Relaxed structures: GaAlAs2

A uniaxial stress strained GaAlAs2 along [0001]. Positive strain is tensile. Indices refer to the conventional cell of the ordered crystal (R3m). On the cubic axes of the simpler crystal in which Al and Ga aren't told apart, [0001] is of the type <111>. The atoms and the rest of the lattice relaxed, so that the only stress is the imposed one.

GaAlAs2 (R3m), -0.75% uniaxial strain along [0001], relaxed in LDA (GPAW):
{"group": "R3m", "cell": {"a": 3.991, "c": 19.366}, "sites": [["Al", "3a", 0, 0, 0.0005], ["As", "3a", 0, 0, 0.3744], ["As", "3a", 0, 0, 0.875], ["Ga", "3a", 0, 0, 0.5]]}

GaAlAs2 (R3m), -1.5% uniaxial strain along [0001], relaxed in LDA (GPAW):
{"group": "R3m", "cell": {"a": 3.998, "c": 19.219}, "sites": [["Al", "3a", 0, 0, 0.0008], ["As", "3a", 0, 0, 0.3741], ["As", "3a", 0, 0, 0.8748], ["Ga", "3a", 0, 0, 0.5003]]}

GaAlAs2 (R3m), -2.25% uniaxial strain along [0001], relaxed in LDA (GPAW):
{"group": "R3m", "cell": {"a": 4.005, "c": 19.073}, "sites": [["Al", "3a", 0, 0, 0.0011], ["As", "3a", 0, 0, 0.3738], ["As", "3a", 0, 0, 0.8746], ["Ga", "3a", 0, 0, 0.5005]]}

GaAlAs2 (R3m), -2.25% uniaxial strain along [0001], other dimensions held, relaxed in LDA (GPAW):
{"group": "R3m", "cell": {"a": 3.985, "c": 19.073}, "sites": [["Al", "3a", 0, 0, 0.999], ["As", "3a", 0, 0, 0.1253], ["As", "3a", 0, 0, 0.6261], ["Ga", "3a", 0, 0, 0.4996]]}
